Trigonal Ga7P4As3 from first principles

Ga7P4As3 was derived from In7P4As3 (R3m; itself made from InP by substitution) by replacing In by Ga.

The geometry is from PBE (VASP, 450 eV cutoff) under symmetry constraints. Single-point runs followed with LAK (VASP). Values from the machine-learned potential PET-OMat-S follow a separate relaxation.

Computing times, on virtual CPUs of a shared server
Method | k-points | One run
PBE (VASP) | 8×8×8 | 5.5 min on 8 CPUs
LAK (VASP) | 8×8×8 | 22 min on 12 CPUs
PET-OMat-S | n/a | under 1 s on 1 CPU
One run is the wall time to compute the 14-atom cell from scratch, at fixed geometry with those k-points, plus any analysis of its bands, orbitals and charges, which differs between methods.

The formation energy's elemental references include orthorhombic P.

data_Ga7P4As3
_symmetry_space_group_name_H-M 'R3m'
_symmetry_Int_Tables_number 160
_cell_length_a 3.965
_cell_length_b 3.965
_cell_length_c 68.01
_cell_angle_alpha 90
_cell_angle_beta 90
_cell_angle_gamma 120
loop_
_atom_site_label
_atom_site_fract_x
_atom_site_fract_y
_atom_site_fract_z
P1 0 0 0.9641
P2 0 0 0.5351
P3 0 0 0.822
P4 0 0 0.393
As1 0 0 0.2496
As2 0 0 0.1076
As3 0 0 0.6786
Ga1 0 0 0.9991
Ga2 0 0 0.2862
Ga3 0 0 0.5702
Ga4 0 0 0.8572
Ga5 0 0 0.1441
Ga6 0 0 0.4281
Ga7 0 0 0.7151

Band gap (eV): PBE gives 0.81, LAK gives 1.74
Formation energy (eV/atom): PBE gives −0.380, PET-OMat-S gives −0.373
Volume per atom (Å³): PBE gives 22.04, PET-OMat-S gives 22.08
Bulk modulus (GPa): PET-OMat-S gives 67
Harmonic-mean electron mass (m_e): PBE gives 0.063
Harmonic-mean hole mass (m_e): PBE gives 0.13

In PBE the gap is direct; the conduction edge is mainly Ga s and P s.

At 0 K, PET-OMat-S finds no imaginary vibration in a supercell of 56 atoms.